Relaxed structures: Ga3AlP2Sb2

Films of Ga3AlP2Sb2 with (11-20) faces were cut to different thicknesses. Each has the bulk's composition, and bare surfaces. The in-plane lattice was held at the bulk's, and all atoms relaxed.

The (11-20) surface of Ga3AlP2Sb2 (P3m1), 4.1 Å film, relaxed in r2SCAN:
16
Lattice="13.5597 0 0 0 7.0867 0 0 0 15.0387" pbc="T T F"
Sb 11.15 5.803 6.036
Sb 4.353 5.791 6.057
P 7.772 3.639 6.598
P 0.994 3.657 6.587
Ga 6.715 5.618 7.154
Ga 13.501 5.637 7.155
Ga 3.181 3.816 7.287
Al 9.964 3.835 7.292
Al 9.964 0.291 7.747
Ga 3.181 0.272 7.752
Ga 6.715 2.075 7.885
Ga 13.501 2.094 7.884
P 7.772 0.096 8.441
P 0.994 0.114 8.451
Sb 4.353 2.248 8.981
Sb 11.15 2.259 9.003

The (11-20) surface of Ga3AlP2Sb2 (P3m1), 4.1 Å film, relaxed in PBEsol:
16
Lattice="13.5143 0 0 0 7.0584 0 0 0 15.0387" pbc="T T F"
Sb 4.342 5.751 6.05
Sb 11.113 5.768 6.017
P 7.749 3.627 6.565
P 0.99 3.656 6.56
Ga 6.695 5.6 7.165
Ga 13.45 5.629 7.167
Ga 3.167 3.794 7.303
Al 9.931 3.82 7.312
Ga 3.167 0.264 7.736
Al 9.931 0.29 7.726
Ga 6.695 2.071 7.873
Ga 13.45 2.1 7.872
P 0.99 0.127 8.479
P 7.749 0.098 8.474
Sb 4.342 2.222 8.989
Sb 11.113 2.238 9.022

The (11-20) surface of Ga3AlP2Sb2 (P3m1), 6.1 Å film, relaxed in r2SCAN:
24
Lattice="13.5597 0 0 0 7.0867 0 0 0 17.0774" pbc="T T F"
Sb 4.273 6.111 6.119
Sb 11.071 6.105 6.099
P 0.909 3.488 6.49
P 7.671 3.486 6.487
Ga 3.152 3.886 6.837
Al 9.921 3.888 6.838
Ga 6.697 5.545 6.965
Ga 13.479 5.543 6.971
Sb 4.354 2.281 8.539
Sb 11.143 2.279 8.539
Ga 0.289 2.407 8.539
Ga 7.061 2.399 8.539
Ga 3.35 6.889 8.539
Al 10.132 6.88 8.539
P 0.94 7.075 8.539
P 7.721 7.073 8.539
Ga 6.697 5.545 10.113
Ga 13.479 5.543 10.106
Ga 3.152 3.886 10.24
Al 9.921 3.888 10.24
P 0.909 3.488 10.588
P 7.671 3.486 10.59
Sb 4.273 6.111 10.958
Sb 11.071 6.105 10.978

The (11-20) surface of Ga3AlP2Sb2 (P3m1), 6.1 Å film, relaxed in PBEsol:
24
Lattice="13.5143 0 0 0 7.0584 0 0 0 17.0774" pbc="T T F"
Sb 4.257 6.101 6.121
Sb 11.033 6.092 6.094
P 0.903 3.469 6.48
P 7.638 3.467 6.477
Ga 3.144 3.88 6.863
Al 9.886 3.887 6.875
Ga 6.667 5.521 6.985
Ga 13.425 5.515 6.991
Sb 11.117 2.246 8.539
Sb 4.35 2.255 8.539
Ga 0.304 2.412 8.539
Ga 7.055 2.403 8.539
Ga 3.333 6.833 8.539
Al 10.1 6.812 8.539
P 0.937 7.056 8.539
P 7.699 7.054 8.539
Ga 6.667 5.521 10.092
Ga 13.425 5.515 10.086
Ga 3.144 3.88 10.215
Al 9.886 3.887 10.203
P 0.903 3.469 10.598
P 7.638 3.467 10.601
Sb 4.257 6.101 10.956
Sb 11.033 6.092 10.983

The (11-20) surface of Ga3AlP2Sb2 (P3m1), 8.2 Å film, relaxed in r2SCAN:
32
Lattice="13.5597 0 0 0 7.0867 0 0 0 19.1161" pbc="T T F"
Sb 11.074 6.047 5.955
Sb 4.271 6.052 5.996
P 0.896 3.539 6.637
P 7.669 3.542 6.639
Ga 3.139 3.938 6.962
Al 9.918 3.95 6.966
Ga 6.622 5.575 7.067
Ga 13.405 5.572 7.07
Al 10.097 6.948 8.289
Ga 3.311 6.957 8.315
P 0.927 0.001 8.527
P 7.708 0.002 8.522
Sb 4.316 2.294 8.6
Sb 11.107 2.289 8.602
Ga 0.235 2.356 8.572
Ga 7.008 2.356 8.573
Sb 4.316 5.837 10.516
Sb 11.107 5.832 10.514
Ga 0.235 5.899 10.544
Ga 7.008 5.899 10.543
P 0.927 3.544 10.589
P 7.708 3.546 10.594
Ga 3.311 3.414 10.801
Al 10.097 3.404 10.827
Ga 6.622 2.032 12.049
Ga 13.405 2.029 12.047
Al 9.918 0.406 12.15
Ga 3.139 0.395 12.154
P 0.896 7.082 12.479
P 7.669 7.086 12.477
Sb 4.271 2.508 13.12
Sb 11.074 2.503 13.161

The (11-20) surface of Ga3AlP2Sb2 (P3m1), 8.2 Å film, relaxed in PBEsol:
32
Lattice="13.5143 0 0 0 7.0584 0 0 0 19.1161" pbc="T T F"
Sb 11.034 6.012 5.926
Sb 4.256 6.024 5.981
P 0.887 3.526 6.65
P 7.645 3.53 6.654
Ga 3.128 3.94 7.01
Al 9.889 3.961 7.046
Ga 6.582 5.552 7.092
Ga 13.335 5.55 7.096
Ga 3.301 6.914 8.297
Al 10.064 6.902 8.258
P 0.928 0.01 8.524
P 7.684 0.014 8.519
Sb 4.307 2.273 8.626
Sb 11.08 2.259 8.643
Ga 0.248 2.352 8.592
Ga 6.995 2.353 8.592
Sb 4.307 5.803 10.49
Sb 11.08 5.788 10.473
Ga 0.248 5.881 10.524
Ga 6.995 5.883 10.524
P 0.928 3.539 10.592
P 7.684 3.543 10.597
Ga 3.301 3.384 10.819
Al 10.064 3.373 10.858
Ga 6.582 2.023 12.024
Ga 13.335 2.021 12.02
Ga 3.128 0.411 12.106
Al 9.889 0.432 12.07
P 7.645 0.001 12.462
P 0.887 7.056 12.467
Sb 4.256 2.495 13.135
Sb 11.034 2.483 13.19

The (11-20) surface of Ga3AlP2Sb2 (P3m1), 10.2 Å film, relaxed in r2SCAN:
40
Lattice="13.5597 0 0 0 7.0867 0 0 0 21.1548" pbc="T T F"
Sb 4.263 6.1 6.042
Sb 11.065 6.097 5.997
P 0.872 3.545 6.63
P 7.642 3.547 6.631
Ga 3.118 3.953 6.881
Al 9.896 3.961 6.879
Ga 6.605 5.57 7.113
Ga 13.385 5.568 7.114
Al 10.079 6.959 8.349
Sb 11.116 2.287 8.445
Ga 3.293 6.965 8.376
Sb 4.315 2.291 8.46
P 0.91 0.003 8.6
P 7.69 0.006 8.595
Ga 0.224 2.37 8.585
Ga 6.987 2.368 8.583
P 0.923 3.517 10.577
Ga 3.304 3.464 10.577
P 7.69 3.514 10.577
Al 10.079 3.45 10.577
Ga 0.205 5.868 10.577
Sb 4.293 5.883 10.577
Ga 6.983 5.871 10.577
Sb 11.079 5.884 10.577
P 0.91 0.003 12.555
P 7.69 0.006 12.559
Ga 0.224 2.37 12.57
Ga 6.987 2.368 12.572
Sb 4.315 2.291 12.695
Sb 11.116 2.287 12.71
Ga 3.293 6.965 12.779
Al 10.079 6.959 12.806
Ga 6.605 5.57 14.041
Ga 13.385 5.568 14.041
Ga 3.118 3.953 14.273
Al 9.896 3.961 14.275
P 0.872 3.545 14.525
P 7.642 3.547 14.524
Sb 4.263 6.1 15.113
Sb 11.065 6.097 15.157

The (11-20) surface of Ga3AlP2Sb2 (P3m1), 10.2 Å film, relaxed in PBEsol:
40
Lattice="13.5143 0 0 0 7.0584 0 0 0 21.1548" pbc="T T F"
Sb 4.249 6.089 6.047
Sb 11.027 6.084 5.994
P 0.861 3.528 6.637
P 7.608 3.531 6.637
Ga 3.105 3.955 6.915
Al 9.86 3.97 6.932
Ga 6.566 5.544 7.15
Ga 13.32 5.539 7.151
Sb 11.089 2.262 8.45
Ga 3.279 6.92 8.381
Al 10.046 6.909 8.35
Sb 4.306 2.272 8.464
P 0.906 0.008 8.61
P 7.665 0.013 8.606
Ga 0.234 2.364 8.598
Ga 6.971 2.363 8.595
Ga 3.299 3.444 10.577
Al 10.051 3.423 10.577
P 0.925 3.509 10.577
P 7.665 3.506 10.577
Ga 0.215 5.844 10.577
Ga 6.971 5.849 10.577
Sb 4.288 5.858 10.577
Sb 11.052 5.854 10.577
P 0.906 0.008 12.545
P 7.665 0.013 12.549
Ga 0.234 2.364 12.557
Ga 6.971 2.363 12.56
Sb 4.306 2.272 12.69
Sb 11.089 2.262 12.705
Ga 3.279 6.92 12.773
Al 10.046 6.909 12.805
Ga 6.566 5.544 14.005
Ga 13.32 5.539 14.004
Ga 3.105 3.955 14.239
Al 9.86 3.97 14.222
P 0.861 3.528 14.518
P 7.608 3.531 14.518
Sb 4.249 6.089 15.108
Sb 11.027 6.084 15.161
